Tetragonal NaInRe2O8 from first principles

This crystal was modelled from AgAuRe2O8 (I-4; itself made from AgReO4 by substitution) by replacing Ag by Cu, then replacing Cu by Na, then replacing Au by In.

We optimised the atoms and lattice with plane-wave PBEsol, keeping the symmetry. We then ran the hybrid HSE06 on the result. For comparison we relaxed it with the machine-learned potential SevenNet-l3i5 and r2SCAN.

Computing times, on virtual CPUs of a shared Intel Xeon (Granite Rapids) server
Method | k-points | One run
PBEsol | 6×6×6 | 2.4 min on 1 CPU
r2SCAN | 6×6×6 | 89 s on 1 CPU
HSE06 | 4×4×4 | 2.3 min on 8 CPUs
SevenNet-l3i5 | n/a | under 1 s on 1 CPU
One run is the wall time to compute the 12-atom cell from scratch, at fixed geometry with those k-points, plus any analysis of its bands, orbitals and charges, which differs between methods.

Spin-orbit coupling is left out of the properties listed below, though the crystal holds Re. In r2SCAN, the valence edge lies off the points of symmetry and was only roughly located, which at times puts the hole mass 10% or more off.

Tetragonal, I-4 (No. 82), with a = 5.591 Å, c = 12.014 Å
O 8g (0.784, 0.140, 0.0816), 8g (0.228, 0.382, 0.1677)
Na 2b (0, 0, 1/2)
Re 2a (0, 0, 0), 2c (0, 1/2, 1/4)
In 2d (1/2, 0, 1/4)

Na has 8 O at 2.61 to 2.75 Å; In has 8 O at 2.69 to 2.80 Å; Re has 4 O at 1.74 Å.

Property | Method and value
Band gap (eV) | PBEsol gives 1.69, HSE06 gives 2.27, r2SCAN gives 1.82
Formation energy (eV/atom) | PBEsol gives −1.653, SevenNet-l3i5 gives −1.624, r2SCAN gives −1.765
Volume per atom (Å³) | PBEsol gives 15.65, SevenNet-l3i5 gives 16.76, r2SCAN gives 15.75
Bulk modulus (GPa) | PBEsol gives 22
Harmonic-mean hole mass (m_e) | r2SCAN gives 1.87
Shear modulus (GPa) | PBEsol gives 5
Highest TO phonon at Γ (cm⁻¹) | PBEsol gives 949, SevenNet-l3i5 gives 931

In PBEsol the gap is indirect; the valence edge is mainly In s and O p; the conduction edge is mainly Re d and O p.

At 0 K, PBEsol finds no imaginary vibration at the zone centre, though SevenNet-l3i5 finds it unstable, with imaginary vibration at the zone centre (down to 30i cm⁻¹).